Relaxed structures: Mg2LaSi2

In Mg2LaSi2, every Mg atom was replaced by Li, Al or Zn. Each began in the structure of Mg2LaSi2, and the atoms and the lattice relaxed within its symmetry.

Mg2LaSi2 (P4/mmm), relaxed in r2SCAN (VASP):
{"group": "P4/mmm", "cell": {"a": 4.313, "c": 5.815}, "sites": [["La", "1a", 0, 0, 0], ["Mg", "2e", 0, 0.5, 0.5], ["Si", "2h", 0.5, 0.5, 0.1988]]}

Mg2LaSi2 (P4/mmm), relaxed in PBEsol (Quantum ESPRESSO):
{"group": "P4/mmm", "cell": {"a": 4.27, "c": 5.788}, "sites": [["La", "1a", 0, 0, 0], ["Mg", "2e", 0, 0.5, 0.5], ["Si", "2h", 0.5, 0.5, 0.1991]]}

Mg2LaSi2 (P4/mmm), relaxed in AM05 (VASP):
{"group": "P4/mmm", "cell": {"a": 4.27, "c": 5.79}, "sites": [["La", "1a", 0, 0, 0], ["Mg", "2e", 0, 0.5, 0.5], ["Si", "2h", 0.5, 0.5, 0.1989]]}

Mg2LaSi2 (P4/mmm), relaxed in vdW-DF2 (SIESTA):
{"group": "P4/mmm", "cell": {"a": 4.396, "c": 5.938}, "sites": [["La", "1a", 0, 0, 0], ["Mg", "2e", 0, 0.5, 0.5], ["Si", "2h", 0.5, 0.5, 0.1995]]}

Li2LaSi2 (P4/mmm), relaxed in PBEsol (Quantum ESPRESSO):
{"group": "P4/mmm", "cell": {"a": 4.161, "c": 5.707}, "sites": [["La", "1a", 0, 0, 0], ["Li", "2e", 0, 0.5, 0.5], ["Si", "2h", 0.5, 0.5, 0.206]]}

Li2LaSi2 (P4/mmm), relaxed in AM05 (VASP):
{"group": "P4/mmm", "cell": {"a": 4.16, "c": 5.715}, "sites": [["La", "1a", 0, 0, 0], ["Li", "2e", 0, 0.5, 0.5], ["Si", "2h", 0.5, 0.5, 0.2053]]}

Li2LaSi2 (P4/mmm), relaxed in vdW-DF2 (SIESTA):
{"group": "P4/mmm", "cell": {"a": 4.298, "c": 5.956}, "sites": [["La", "1a", 0, 0, 0], ["Li", "2e", 0, 0.5, 0.5], ["Si", "2h", 0.5, 0.5, 0.2023]]}

Al2LaSi2 (P4/mmm), relaxed in PBEsol (Quantum ESPRESSO):
{"group": "P4/mmm", "cell": {"a": 4.221, "c": 5.323}, "sites": [["Al", "2e", 0, 0.5, 0.5], ["La", "1a", 0, 0, 0], ["Si", "2h", 0.5, 0.5, 0.2186]]}

Al2LaSi2 (P4/mmm), relaxed in AM05 (VASP):
{"group": "P4/mmm", "cell": {"a": 4.206, "c": 5.329}, "sites": [["Al", "2e", 0, 0.5, 0.5], ["La", "1a", 0, 0, 0], ["Si", "2h", 0.5, 0.5, 0.2184]]}

Al2LaSi2 (P4/mmm), relaxed in vdW-DF2 (SIESTA):
{"group": "P4/mmm", "cell": {"a": 4.406, "c": 5.465}, "sites": [["Al", "2e", 0, 0.5, 0.5], ["La", "1a", 0, 0, 0], ["Si", "2h", 0.5, 0.5, 0.2175]]}

Zn2LaSi2 (P4/mmm), relaxed in PBEsol (Quantum ESPRESSO):
{"group": "P4/mmm", "cell": {"a": 4.094, "c": 5.407}, "sites": [["La", "1a", 0, 0, 0], ["Si", "2h", 0.5, 0.5, 0.2146], ["Zn", "2e", 0, 0.5, 0.5]]}

Zn2LaSi2 (P4/mmm), relaxed in AM05 (VASP):
{"group": "P4/mmm", "cell": {"a": 4.092, "c": 5.407}, "sites": [["La", "1a", 0, 0, 0], ["Si", "2h", 0.5, 0.5, 0.2147], ["Zn", "2e", 0, 0.5, 0.5]]}

Zn2LaSi2 (P4/mmm), relaxed in vdW-DF2 (SIESTA):
{"group": "P4/mmm", "cell": {"a": 4.266, "c": 5.613}, "sites": [["La", "1a", 0, 0, 0], ["Si", "2h", 0.5, 0.5, 0.211], ["Zn", "2e", 0, 0.5, 0.5]]}

Zn2LaSi2 (P4/mmm), held on the lattice of Mg2LaSi2, relaxed in r2SCAN (VASP):
{"group": "P4/mmm", "cell": {"a": 4.313, "c": 5.817}, "sites": [["La", "1a", 0, 0, 0], ["Si", "2h", 0.5, 0.5, 0.2072], ["Zn", "2e", 0, 0.5, 0.5]]}

Zn2LaSi2 (P4/mmm), held on the lattice of Mg2LaSi2, relaxed in PBEsol (Quantum ESPRESSO):
{"group": "P4/mmm", "cell": {"a": 4.27, "c": 5.788}, "sites": [["La", "1a", 0, 0, 0], ["Si", "2h", 0.5, 0.5, 0.2098], ["Zn", "2e", 0, 0.5, 0.5]]}

Zn2LaSi2 (P4/mmm), held on the lattice of Mg2LaSi2, relaxed in AM05 (VASP):
{"group": "P4/mmm", "cell": {"a": 4.27, "c": 5.789}, "sites": [["La", "1a", 0, 0, 0], ["Si", "2h", 0.5, 0.5, 0.2098], ["Zn", "2e", 0, 0.5, 0.5]]}

Zn2LaSi2 (P4/mmm), held on the lattice of Mg2LaSi2, relaxed in vdW-DF2 (SIESTA):
{"group": "P4/mmm", "cell": {"a": 4.396, "c": 5.938}, "sites": [["La", "1a", 0, 0, 0], ["Si", "2h", 0.5, 0.5, 0.2062], ["Zn", "2e", 0, 0.5, 0.5]]}
